Relaxed structures: LaPd2Al3

In LaPd2Al3, one Pd atom in 12 was replaced by Li, Ni or In. All runs used one cell of 36 atoms, in which the atoms and the lattice relaxed.

LaPd2Al3 (P6/mmm), relaxed in r2SCAN (VASP):
{"group": "P6/mmm", "cell": {"a": 5.495, "c": 4.256}, "sites": [["Al", "3g", 0, 0.5, 0.5], ["La", "1a", 0, 0, 0], ["Pd", "2c", "1/3", "2/3", 0]]}

Li substituting for Pd in LaPd2Al3 (P6/mmm), 1 in 12, relaxed in r2SCAN (VASP):
{"group": "R32", "cell": {"a": 9.519, "c": 25.598}, "sites": [["Al", "18f", 0.0002, 0.1674, 0.0853], ["Al", "18f", 0.0015, 0.1674, 0.4164], ["Al", "18f", 0.0017, 0.1678, 0.2505], ["La", "9d", 0, 0.6661, 0], ["La", "9e", 0, 0.6669, 0.5], ["Li", "3a", 0, 0, 0], ["Pd", "3b", 0, 0, 0.5], ["Pd", "6c", 0, 0, 0.1683], ["Pd", "6c", 0, 0, 0.3334], ["Pd", "9d", 0, 0.3259, 0], ["Pd", "9e", 0, 0.3326, 0.5]]}

Li substituting for Pd in LaPd2Al3 (P6/mmm), 1 in 12, relaxed in PBEsol (VASP):
{"group": "R32", "cell": {"a": 9.464, "c": 25.407}, "sites": [["Al", "18f", 0.0002, 0.1673, 0.5852], ["Al", "18f", 0.0014, 0.1673, 0.9164], ["Al", "18f", 0.0017, 0.1678, 0.7505], ["La", "9d", 0, 0.6667, 0], ["La", "9e", 0, 0.6661, 0.5], ["Li", "3b", 0, 0, 0.5], ["Pd", "3a", 0, 0, 0], ["Pd", "6c", 0, 0, 0.1666], ["Pd", "6c", 0, 0, 0.3318], ["Pd", "9d", 0, 0.3324, 0], ["Pd", "9e", 0, 0.3272, 0.5]]}

Ni substituting for Pd in LaPd2Al3 (P6/mmm), 1 in 12, relaxed in r2SCAN (VASP):
{"group": "R32", "cell": {"a": 9.504, "c": 25.427}, "sites": [["Al", "18f", 0, 0.1645, 0.5815], ["Al", "18f", 0.0004, 0.1671, 0.9168], ["Al", "18f", 0.0005, 0.1668, 0.7499], ["La", "9d", 0, 0.6659, 0], ["La", "9e", 0, 0.6704, 0.5], ["Ni", "3b", 0, 0, 0.5], ["Pd", "3a", 0, 0, 0], ["Pd", "6c", 0, 0, 0.1667], ["Pd", "6c", 0, 0, 0.3339], ["Pd", "9d", 0, 0.334, 0], ["Pd", "9e", 0, 0.3343, 0.5]]}

Ni substituting for Pd in LaPd2Al3 (P6/mmm), 1 in 12, relaxed in PBEsol (VASP):
{"group": "R32", "cell": {"a": 9.451, "c": 25.239}, "sites": [["Al", "18f", 0, 0.1646, 0.0815], ["Al", "18f", 0.0003, 0.167, 0.4168], ["Al", "18f", 0.0003, 0.1668, 0.2499], ["La", "9d", 0, 0.6706, 0], ["La", "9e", 0, 0.666, 0.5], ["Ni", "3a", 0, 0, 0], ["Pd", "3b", 0, 0, 0.5], ["Pd", "6c", 0, 0, 0.1662], ["Pd", "6c", 0, 0, 0.3333], ["Pd", "9d", 0, 0.335, 0], ["Pd", "9e", 0, 0.3342, 0.5]]}

In substituting for Pd in LaPd2Al3 (P6/mmm), 1 in 12, relaxed in r2SCAN (VASP):
{"group": "R32", "cell": {"a": 9.564, "c": 25.67}, "sites": [["Al", "18f", 0.0001, 0.1705, 0.9119], ["Al", "18f", 0.0013, 0.1666, 0.4164], ["Al", "18f", 0.0014, 0.1671, 0.2503], ["In", "3a", 0, 0, 0], ["La", "9d", 0, 0.6585, 0], ["La", "9e", 0, 0.6672, 0.5], ["Pd", "3b", 0, 0, 0.5], ["Pd", "6c", 0, 0, 0.1676], ["Pd", "6c", 0, 0, 0.3334], ["Pd", "9d", 0, 0.3235, 0], ["Pd", "9e", 0, 0.3292, 0.5]]}

In substituting for Pd in LaPd2Al3 (P6/mmm), 1 in 12, relaxed in PBEsol (VASP):
{"group": "R32", "cell": {"a": 9.507, "c": 25.498}, "sites": [["Al", "18f", 0.0002, 0.1704, 0.9118], ["Al", "18f", 0.0014, 0.1667, 0.4163], ["Al", "18f", 0.0015, 0.1672, 0.2504], ["In", "3a", 0, 0, 0], ["La", "9d", 0, 0.6592, 0], ["La", "9e", 0, 0.6669, 0.5], ["Pd", "3b", 0, 0, 0.5], ["Pd", "6c", 0, 0, 0.1678], ["Pd", "6c", 0, 0, 0.3334], ["Pd", "9d", 0, 0.3246, 0], ["Pd", "9e", 0, 0.3284, 0.5]]}
